Relaxed structures: LaSc2NO2

One point defect at a time was put into LaSc2NO2: N vacancy; Sc vacancy. The perfect cell has 24 atoms. Its lattice was held, and the atoms relaxed.

A neutral N vacancy in LaSc2NO2 (P-3m1), 24-atom cell, relaxed in r2SCAN:
{"group": "P-3m1", "cell": {"a": 6.476, "c": 8.525}, "sites": [["La", "1a", 0, 0, 0], ["La", "3e", 0, 0.5, 0], ["N", "3f", 0, 0.5, 0.5], ["O", "2d", "1/3", "2/3", 0.2139], ["O", "6i", 0.1653, 0.3306, 0.7821], ["Sc", "2d", "1/3", "2/3", 0.6465], ["Sc", "6i", 0.1715, 0.3429, 0.3464]]}

A neutral N vacancy in LaSc2NO2 (P-3m1), 24-atom cell, relaxed in PBEsol:
{"group": "P-3m1", "cell": {"a": 6.436, "c": 8.396}, "sites": [["La", "1a", 0, 0, 0], ["La", "3e", 0, 0.5, 0], ["N", "3f", 0, 0.5, 0.5], ["O", "2d", "1/3", "2/3", 0.2099], ["O", "6i", 0.1653, 0.3307, 0.7868], ["Sc", "2d", "1/3", "2/3", 0.6474], ["Sc", "6i", 0.1717, 0.3434, 0.3461]]}

A neutral Sc vacancy in LaSc2NO2 (P-3m1), 24-atom cell, relaxed in r2SCAN:
{"group": "P3m1", "cell": {"a": 6.476, "c": 8.525}, "sites": [["La", "1b", "1/3", "2/3", 0.9939], ["La", "3d", 0.3303, 0.1652, 0.0083], ["N", "1b", "1/3", "2/3", 0.4984], ["N", "3d", 0.3513, 0.1756, 0.511], ["O", "1a", 0, 0, 0.785], ["O", "1c", "2/3", "1/3", 0.2169], ["O", "3d", 0.0042, 0.5021, 0.7928], ["O", "3d", 0.1809, 0.3618, 0.2004], ["Sc", "1c", "2/3", "1/3", 0.6525], ["Sc", "3d", 0.0005, 0.5002, 0.3506], ["Sc", "3d", 0.1613, 0.3226, 0.638]]}

A neutral Sc vacancy in LaSc2NO2 (P-3m1), 24-atom cell, relaxed in PBEsol:
{"group": "P3m1", "cell": {"a": 6.436, "c": 8.396}, "sites": [["La", "1b", "1/3", "2/3", 0.9937], ["La", "3d", 0.3304, 0.1652, 0.008], ["N", "1b", "1/3", "2/3", 0.4987], ["N", "3d", 0.3507, 0.1754, 0.5102], ["O", "1a", 0, 0, 0.7885], ["O", "1c", "2/3", "1/3", 0.2135], ["O", "3d", 0.0031, 0.5016, 0.7946], ["O", "3d", 0.1795, 0.3591, 0.1988], ["Sc", "1c", "2/3", "1/3", 0.6533], ["Sc", "3d", 0.0001, 0.5, 0.3501], ["Sc", "3d", 0.1615, 0.323, 0.639]]}
